Crystal record: Ta3VSe8 (P3m1)

This crystal was built from Nb3VSe8 (P3m1; itself made from NbSe2 by substitution) by replacing Nb by Ta.

Method
The geometry is from PBE+D3(BJ) (VASP, 500 eV cutoff) under symmetry constraints. Single-point runs followed with the hybrid HSEsol (our DFT code).

Computing times, on virtual CPUs of a shared Intel Xeon (Granite Rapids) server
Method | k-points | One run
PBE+D3(BJ) (VASP) | 11×11×1 | not given
HSEsol (our DFT code) | 6×6×1 | 3.2 min on 8 CPUs
One run is the wall time to compute the 12-atom cell from scratch, at fixed geometry with those k-points, plus any analysis of its bands, orbitals and charges, which differs between methods.

The density of states is a broadened average over interpolated bands, and can be 20% or more from the value at the Fermi level itself. The spins were started parallel, and another order may lie lower.

Structure
The crystal is trigonal (P3m1). Its primitive cell in extended XYZ format, in Å:
12
Lattice="0 2.9464 1.7011 0 -2.9464 1.7011 24.5453 0 0" pbc="T T T"
V 6.087 0 0
Se 22.935 0.982 1.701
Se 16.761 -0.982 1.701
Se 7.656 -0.982 1.701
Se 1.766 0.982 1.701
Se 20.136 -0.982 1.701
Se 4.542 -0.982 1.701
Se 10.505 0 0
Se 13.884 0 0
Ta 0.078 0 0
Ta 12.193 0.982 1.701
Ta 18.455 0 0

Properties
Property | Method and value
Formation energy (eV/atom) | PBE+D3(BJ) gives −0.773
Spin moment per atom (μB) | PBE+D3(BJ) gives 0.09, HSEsol gives 0.23
Volume per atom (Å³) | PBE+D3(BJ) gives 20.50
Density of states within 0.4 eV of E_F (states/eV per atom) | PBE+D3(BJ) gives 0.61

It has no band gap in PBE+D3(BJ), and the states at the Fermi level are mainly Ta d and Se p. r2SCAN in our DFT code has no result, as its electronic state failed the program's own checks.